Relaxed structures: Y2CrN

Biaxial strain was applied to Y2CrN in the (0001) plane. Positive strain is tensile. Indices refer to the conventional cell of the ordered crystal (R-3m). The atoms and the rest of the lattice relaxed, so that the only stress is the imposed one.

Y2CrN (started in R-3m), spin-polarized, relaxed in PBEsol (our DFT code):
{"group": "C2/m", "cell": {"a": 5.874, "b": 3.392, "c": 7.791, "beta": 104.56}, "sites": [["Cr", "2a", 0, 0, 0], ["N", "2d", 0, 0.5, 0.5], ["Y", "4i", 0.2274, 0, 0.6823]]}

Y2CrN (R-3m), spin-polarized, relaxed in rSCAN (VASP):
{"group": "R-3m", "cell": {"a": 3.446, "c": 23.799}, "sites": [["Cr", "3a", 0, 0, 0], ["N", "3b", 0, 0, 0.5], ["Y", "6c", 0, 0, 0.224]]}

Y2CrN (R-3m), spin-polarized, relaxed in MS-B86bl (VASP):
{"group": "R-3m", "cell": {"a": 3.457, "c": 23.964}, "sites": [["Cr", "3a", 0, 0, 0], ["N", "3b", 0, 0, 0.5], ["Y", "6c", 0, 0, 0.2239]]}

Y2CrN (R-3m), spin-polarized, relaxed in HSE06 (our DFT code):
{"group": "R-3m", "cell": {"a": 3.458, "c": 24.158}, "sites": [["Cr", "3a", 0, 0, 0], ["N", "3b", 0, 0, 0.5], ["Y", "6c", 0, 0, 0.2225]]}

Y2CrN (R-3m), spin-polarized, relaxed in HSE12s (our DFT code):
{"group": "R-3m", "cell": {"a": 3.463, "c": 24.314}, "sites": [["Cr", "3a", 0, 0, 0], ["N", "3b", 0, 0, 0.5], ["Y", "6c", 0, 0, 0.2219]]}

Y2CrN (R-3m), -1.5% biaxial strain in the (0001) plane, spin-polarized, relaxed in r2SCAN (our DFT code):
{"group": "C2/m", "cell": {"a": 5.885, "b": 3.398, "c": 8.225, "beta": 103.79}, "sites": [["Cr", "2a", 0, 0, 0], ["N", "2d", 0, 0.5, 0.5], ["Y", "4i", 0.2242, 0, 0.6727]]}

Y2CrN (R-3m), -1.5% biaxial strain in the (0001) plane, spin-polarized, relaxed in PBEsol (our DFT code):
{"group": "R-3m", "cell": {"a": 3.342, "c": 22.932}, "sites": [["Cr", "3a", 0, 0, 0], ["N", "3b", 0, 0, 0.5], ["Y", "6c", 0, 0, 0.2271]]}

Y2CrN (R-3m), -1.5% biaxial strain in the (0001) plane, spin-polarized, relaxed in MS-B86bl (VASP):
{"group": "C2/m", "cell": {"a": 5.9, "b": 3.406, "c": 8.265, "beta": 103.76}, "sites": [["Cr", "2a", 0, 0, 0], ["N", "2d", 0, 0.5, 0.5], ["Y", "4i", 0.224, 0, 0.6723]]}

Y2CrN (R-3m), -1.5% biaxial strain in the (0001) plane, spin-polarized, relaxed in HSE06 (our DFT code):
{"group": "C2/m", "cell": {"a": 5.9, "b": 3.406, "c": 8.345, "beta": 103.64}, "sites": [["Cr", "2a", 0, 0, 0], ["N", "2d", 0, 0.5, 0.5], ["Y", "4i", 0.2226, 0, 0.6678]]}

Y2CrN (R-3m), -1.5% biaxial strain in the (0001) plane, spin-polarized, relaxed in HSE12s (our DFT code):
{"group": "R-3m", "cell": {"a": 3.411, "c": 24.499}, "sites": [["Cr", "3a", 0, 0, 0], ["N", "3b", 0, 0, 0.5], ["Y", "6c", 0, 0, 0.2219]]}

Y2CrN (R-3m), +1.5% biaxial strain in the (0001) plane, spin-polarized, relaxed in r2SCAN (our DFT code):
{"group": "R-3m", "cell": {"a": 3.501, "c": 23.644}, "sites": [["Cr", "3a", 0, 0, 0], ["N", "3b", 0, 0, 0.5], ["Y", "6c", 0, 0, 0.224]]}

Y2CrN (R-3m), +1.5% biaxial strain in the (0001) plane, spin-polarized, relaxed in PBEsol (our DFT code):
{"group": "C2/m", "cell": {"a": 5.964, "b": 3.443, "c": 7.703, "beta": 104.97}, "sites": [["Cr", "2a", 0, 0, 0], ["N", "2d", 0, 0.5, 0.5], ["Y", "4i", 0.2277, 0, 0.6831]]}

Y2CrN (R-3m), +1.5% biaxial strain in the (0001) plane, spin-polarized, relaxed in MS-B86bl (VASP):
{"group": "C2/m", "cell": {"a": 6.08, "b": 3.51, "c": 8.199, "beta": 104.32}, "sites": [["Cr", "2a", 0, 0, 0], ["N", "2d", 0, 0.5, 0.5], ["Y", "4i", 0.2237, 0, 0.6711]]}

Y2CrN (R-3m), +1.5% biaxial strain in the (0001) plane, spin-polarized, relaxed in HSE06 (our DFT code):
{"group": "R-3m", "cell": {"a": 3.51, "c": 23.988}, "sites": [["Cr", "3a", 0, 0, 0], ["N", "3b", 0, 0, 0.5], ["Y", "6c", 0, 0, 0.2224]]}

Y2CrN (R-3m), +1.5% biaxial strain in the (0001) plane, spin-polarized, relaxed in HSE12s (our DFT code):
{"group": "R-3m", "cell": {"a": 3.515, "c": 24.152}, "sites": [["Cr", "3a", 0, 0, 0], ["N", "3b", 0, 0, 0.5], ["Y", "6c", 0, 0, 0.2218]]}

Y2CrN (R-3m), +3% biaxial strain in the (0001) plane, spin-polarized, relaxed in r2SCAN (our DFT code) (doubtful):
{"group": "C2/m", "cell": {"a": 6.154, "b": 3.553, "c": 8.079, "beta": 104.69}, "sites": [["Cr", "2a", 0, 0, 0], ["N", "2d", 0, 0.5, 0.5], ["Y", "4i", 0.2239, 0, 0.6718]]}

Y2CrN (R-3m), +3% biaxial strain in the (0001) plane, spin-polarized, relaxed in PBEsol (our DFT code):
{"group": "C2/m", "cell": {"a": 6.052, "b": 3.494, "c": 7.62, "beta": 105.36}, "sites": [["Cr", "2a", 0, 0, 0], ["N", "2d", 0, 0.5, 0.5], ["Y", "4i", 0.2279, 0, 0.6837]]}

Y2CrN (R-3m), +3% biaxial strain in the (0001) plane, spin-polarized, relaxed in rSCAN (VASP):
{"group": "R-3m", "cell": {"a": 3.549, "c": 23.452}, "sites": [["Cr", "3a", 0, 0, 0], ["N", "3b", 0, 0, 0.5], ["Y", "6c", 0, 0, 0.2238]]}

Y2CrN (R-3m), +3% biaxial strain in the (0001) plane, spin-polarized, relaxed in MS-B86bl (VASP):
{"group": "C2/m", "cell": {"a": 6.17, "b": 3.562, "c": 8.16, "beta": 104.62}, "sites": [["Cr", "2a", 0, 0, 0], ["N", "2d", 0, 0.5, 0.5], ["Y", "4i", 0.2237, 0, 0.6707]]}

Y2CrN (R-3m), +3% biaxial strain in the (0001) plane, spin-polarized, relaxed in HSE06 (our DFT code):
{"group": "R-3m", "cell": {"a": 3.562, "c": 23.831}, "sites": [["Cr", "3a", 0, 0, 0], ["N", "3b", 0, 0, 0.5], ["Y", "6c", 0, 0, 0.2223]]}

Y2CrN (R-3m), +3% biaxial strain in the (0001) plane, spin-polarized, relaxed in HSE12s (our DFT code):
{"group": "R-3m", "cell": {"a": 3.567, "c": 24.015}, "sites": [["Cr", "3a", 0, 0, 0], ["N", "3b", 0, 0, 0.5], ["Y", "6c", 0, 0, 0.2216]]}

Y2CrN (R-3m), +3% biaxial strain in the (0001) plane, other dimensions held, spin-polarized, relaxed in r2SCAN (our DFT code):
{"group": "R-3m", "cell": {"a": 3.553, "c": 23.812}, "sites": [["Cr", "3a", 0, 0, 0], ["N", "3b", 0, 0, 0.5], ["Y", "6c", 0, 0, 0.2231]]}

Y2CrN (R-3m), +3% biaxial strain in the (0001) plane, other dimensions held, spin-polarized, relaxed in PBEsol (our DFT code):
{"group": "R-3m", "cell": {"a": 3.494, "c": 22.602}, "sites": [["Cr", "3a", 0, 0, 0], ["N", "3b", 0, 0, 0.5], ["Y", "6c", 0, 0, 0.2265]]}

Y2CrN (R-3m), +3% biaxial strain in the (0001) plane, other dimensions held, spin-polarized, relaxed in MS-B86bl (VASP):
{"group": "R-3m", "cell": {"a": 3.562, "c": 23.936}, "sites": [["Cr", "3a", 0, 0, 0], ["N", "3b", 0, 0, 0.5], ["Y", "6c", 0, 0, 0.2231]]}

Y2CrN (R-3m), +3% biaxial strain in the (0001) plane, other dimensions held, spin-polarized, relaxed in HSE06 (our DFT code):
{"group": "R-3m", "cell": {"a": 3.562, "c": 24.157}, "sites": [["Cr", "3a", 0, 0, 0], ["N", "3b", 0, 0, 0.5], ["Y", "6c", 0, 0, 0.2217]]}

Y2CrN (R-3m), +3% biaxial strain in the (0001) plane, other dimensions held, spin-polarized, relaxed in HSE12s (our DFT code):
{"group": "R-3m", "cell": {"a": 3.567, "c": 24.314}, "sites": [["Cr", "3a", 0, 0, 0], ["N", "3b", 0, 0, 0.5], ["Y", "6c", 0, 0, 0.2211]]}
